Relaxed structures: InGa3Al2N6

A uniaxial stress strained InGa3Al2N6 along [010]. Positive strain is tensile. Indices refer to the conventional cell of the ordered crystal (Cm). The atoms and the rest of the lattice relaxed, so that the only stress is the imposed one.

InGa3Al2N6 (Cm), -1% uniaxial strain along [010], relaxed in PBEsol (VASP):
{"group": "Cm", "cell": {"a": 11.85, "b": 3.177, "c": 7.674, "beta": 105.01}, "sites": [["Al", "2a", 0.2218, 0, 0.4488], ["Al", "2a", 0.4465, 0.5, 0.3952], ["Ga", "2a", 0.0517, 0.5, 0.1181], ["Ga", "2a", 0.1094, 0.5, 0.7152], ["Ga", "2a", 0.3911, 0.5, 0.7693], ["In", "2a", 0.276, 0, 0.0578], ["N", "2a", 0.095, 0, 0.5641], ["N", "2a", 0.1444, 0, 0.1985], ["N", "2a", 0.2619, 0.5, 0.8767], ["N", "2a", 0.3175, 0.5, 0.5069], ["N", "2a", 0.4365, 0, 0.2584], ["N", "2a", 0.4882, 0, 0.8511]]}

InGa3Al2N6 (Cm), +1% uniaxial strain along [010], relaxed in PBEsol (VASP):
{"group": "Cm", "cell": {"a": 11.799, "b": 3.241, "c": 7.635, "beta": 105.16}, "sites": [["Al", "2a", 0.2222, 0, 0.4487], ["Al", "2a", 0.4466, 0.5, 0.3945], ["Ga", "2a", 0.0522, 0.5, 0.1186], ["Ga", "2a", 0.1094, 0.5, 0.7142], ["Ga", "2a", 0.3916, 0.5, 0.7694], ["In", "2a", 0.2759, 0, 0.0564], ["N", "2a", 0.0957, 0, 0.566], ["N", "2a", 0.1432, 0, 0.1972], ["N", "2a", 0.2624, 0.5, 0.8789], ["N", "2a", 0.3165, 0.5, 0.5055], ["N", "2a", 0.437, 0, 0.2608], ["N", "2a", 0.4872, 0, 0.8499]]}

InGa3Al2N6 (Cm), +2% uniaxial strain along [010], relaxed in PBEsol (VASP):
{"group": "Cm", "cell": {"a": 11.772, "b": 3.274, "c": 7.616, "beta": 105.24}, "sites": [["Al", "2a", 0.2224, 0, 0.4486], ["Al", "2a", 0.4467, 0.5, 0.3942], ["Ga", "2a", 0.0524, 0.5, 0.1188], ["Ga", "2a", 0.1094, 0.5, 0.7138], ["Ga", "2a", 0.3919, 0.5, 0.7694], ["In", "2a", 0.2759, 0, 0.0557], ["N", "2a", 0.096, 0, 0.567], ["N", "2a", 0.1426, 0, 0.1964], ["N", "2a", 0.2627, 0.5, 0.88], ["N", "2a", 0.316, 0.5, 0.5049], ["N", "2a", 0.4373, 0, 0.262], ["N", "2a", 0.4867, 0, 0.8492]]}

InGa3Al2N6 (Cm), +2% uniaxial strain along [010], other dimensions held, relaxed in PBEsol (VASP):
{"group": "Cm", "cell": {"a": 11.825, "b": 3.274, "c": 7.655, "beta": 105.09}, "sites": [["Al", "2a", 0.2223, 0, 0.4484], ["Al", "2a", 0.4467, 0.5, 0.3944], ["Ga", "2a", 0.0525, 0.5, 0.1188], ["Ga", "2a", 0.1094, 0.5, 0.7141], ["Ga", "2a", 0.3916, 0.5, 0.7694], ["In", "2a", 0.2762, 0, 0.0559], ["N", "2a", 0.0958, 0, 0.5665], ["N", "2a", 0.143, 0, 0.1967], ["N", "2a", 0.2624, 0.5, 0.8796], ["N", "2a", 0.3162, 0.5, 0.5053], ["N", "2a", 0.4372, 0, 0.2614], ["N", "2a", 0.4868, 0, 0.8495]]}
